Relaxed structures: MnFe2CoGe2

In MnFe2CoGe2, every Fe atom was replaced by Cr, Mo or Ru. Each began in the structure of MnFe2CoGe2, and the atoms and the lattice relaxed within its symmetry.

MnFe2CoGe2 (P3m1), spin-polarized, relaxed in PBEsol (GPAW):
{"group": "P3m1", "cell": {"a": 3.994, "c": 4.951}, "sites": [["Co", "1c", "2/3", "1/3", 0.1821], ["Fe", "1a", 0, 0, 0.4981], ["Fe", "1b", "1/3", "2/3", 0.8195], ["Ge", "1b", "1/3", "2/3", 0.3088], ["Ge", "1c", "2/3", "1/3", 0.6934], ["Mn", "1a", 0, 0, 0.998]]}

MnCr2CoGe2 (P3m1), spin-polarized, not the ground state, relaxed in PBEsol (GPAW):
{"group": "P3m1", "cell": {"a": 4.065, "c": 5.027}, "sites": [["Co", "1c", "2/3", "1/3", 0.1864], ["Cr", "1a", 0, 0, 0.4985], ["Cr", "1b", "1/3", "2/3", 0.82], ["Ge", "1b", "1/3", "2/3", 0.3037], ["Ge", "1c", "2/3", "1/3", 0.7001], ["Mn", "1a", 0, 0, 0.9914]]}

MnRu2CoGe2 (P3m1), held on the lattice of MnFe2CoGe2, spin-polarized, relaxed in PBEsol (GPAW):
{"group": "P3m1", "cell": {"a": 3.994, "c": 4.951}, "sites": [["Co", "1c", "2/3", "1/3", 0.1764], ["Ge", "1b", "1/3", "2/3", 0.3061], ["Ge", "1c", "2/3", "1/3", 0.6893], ["Mn", "1a", 0, 0, 0.0084], ["Ru", "1a", 0, 0, 0.4969], ["Ru", "1b", "1/3", "2/3", 0.8229]]}
